Relaxed structures: AuBr

Biaxial strain was applied to AuBr in the (110) plane. Positive strain is tensile. The atoms and the rest of the lattice relaxed, so that the only stress is the imposed one.

AuBr (I41/amd), -1% biaxial strain in the (110) plane, relaxed in PBE+D3(BJ):
{"group": "Fddd", "origin": 2, "cell": {"a": 8.981, "b": 9.843, "c": 10.132}, "sites": [["Au", "16d", 0, 0, 0.5], ["Br", "16e", 0.0639, 0.375, 0.375]]}

AuBr (I41/amd), +1% biaxial strain in the (110) plane, relaxed in PBE+D3(BJ):
{"group": "Fddd", "origin": 2, "cell": {"a": 9.163, "b": 9.771, "c": 10.042}, "sites": [["Au", "16c", 0, 0, 0], ["Br", "16e", 0.0654, 0.375, 0.875]]}

AuBr (I41/amd), +2% biaxial strain in the (110) plane, relaxed in PBE+D3(BJ):
{"group": "Fddd", "origin": 2, "cell": {"a": 9.254, "b": 9.612, "c": 10.141}, "sites": [["Au", "16c", 0, 0, 0], ["Br", "16e", 0.0665, 0.375, 0.875]]}

AuBr (I41/amd), +2% biaxial strain in the (110) plane, other dimensions held, relaxed in PBE+D3(BJ):
{"group": "Fddd", "origin": 2, "cell": {"a": 9.254, "b": 9.942, "c": 10.141}, "sites": [["Au", "16c", 0, 0, 0], ["Br", "16e", 0.0696, 0.375, 0.875]]}
